Relaxed structures: TaTiRu2

The outermost plane of Ru on both faces of a (110) film of TaTiRu2 was replaced by Al, Co or Ni. The film has 16 atoms in its cell. They relaxed, at the in-plane lattice that an earlier step gave it.

A (110) film of TaTiRu2, about 9 Å thick, relaxed in PBE (VASP):
16
Lattice="6.3033 0 0 0 4.4005 0 0 0 19.5998" pbc="T T F"
Ta 0 2.2 6.431
Ti 3.152 2.2 6.419
Ru 1.58 0 6.633
Ru 4.724 0 6.633
Ti 3.152 0 8.649
Ta 0 0 8.654
Ru 1.591 2.2 8.683
Ru 4.712 2.2 8.683
Ru 1.591 0 10.916
Ru 4.712 0 10.916
Ta 0 2.2 10.946
Ti 3.152 2.2 10.951
Ru 1.58 2.2 12.966
Ru 4.724 2.2 12.966
Ta 0 0 13.169
Ti 3.152 0 13.181

A (110) film of TaTiRu2, about 9 Å thick, with Al for the outermost Ru, relaxed in PBE (VASP):
16
Lattice="6.3033 0 0 0 4.4005 0 0 0 19.7576" pbc="T T F"
Al 1.606 0 6.171
Al 4.697 0 6.171
Ta 0 2.2 6.662
Ti 3.152 2.2 6.679
Ta 0 0 8.712
Ti 3.152 0 8.758
Ru 1.612 2.2 8.799
Ru 4.691 2.2 8.799
Ru 1.612 0 10.959
Ru 4.691 0 10.959
Ta 0 2.2 11.046
Ti 3.152 2.2 10.999
Ta 0 0 13.096
Ti 3.152 0 13.078
Al 1.606 2.2 13.587
Al 4.697 2.2 13.587

A (110) film of TaTiRu2, about 9 Å thick, with Co for the outermost Ru, relaxed in PBE (VASP):
16
Lattice="6.3033 0 0 0 4.4005 0 0 0 19.7576" pbc="T T F"
Ta 0 2.2 6.614
Ti 3.152 2.2 6.581
Co 1.555 0 6.846
Co 4.748 0 6.846
Ta 0 0 8.738
Ti 3.152 0 8.718
Ru 1.602 2.2 8.761
Ru 4.701 2.2 8.761
Ru 1.602 0 10.996
Ru 4.701 0 10.996
Ta 0 2.2 11.02
Ti 3.152 2.2 11.04
Co 1.555 2.2 12.912
Co 4.748 2.2 12.912
Ta 0 0 13.144
Ti 3.152 0 13.177

A (110) film of TaTiRu2, about 9 Å thick, with Ni for the outermost Ru, relaxed in PBE (VASP):
16
Lattice="6.3033 0 0 0 4.4005 0 0 0 19.7576" pbc="T T F"
Ti 3.152 2.2 6.585
Ta 0 2.2 6.715
Ni 1.64 0 6.822
Ni 4.663 0 6.822
Ru 1.643 2.2 8.742
Ru 4.66 2.2 8.742
Ta 0 0 8.785
Ti 3.152 0 8.77
Ru 1.643 0 11.016
Ru 4.66 0 11.016
Ta 0 2.2 10.972
Ti 3.152 2.2 10.988
Ni 1.64 2.2 12.936
Ni 4.663 2.2 12.936
Ta 0 0 13.043
Ti 3.152 0 13.172
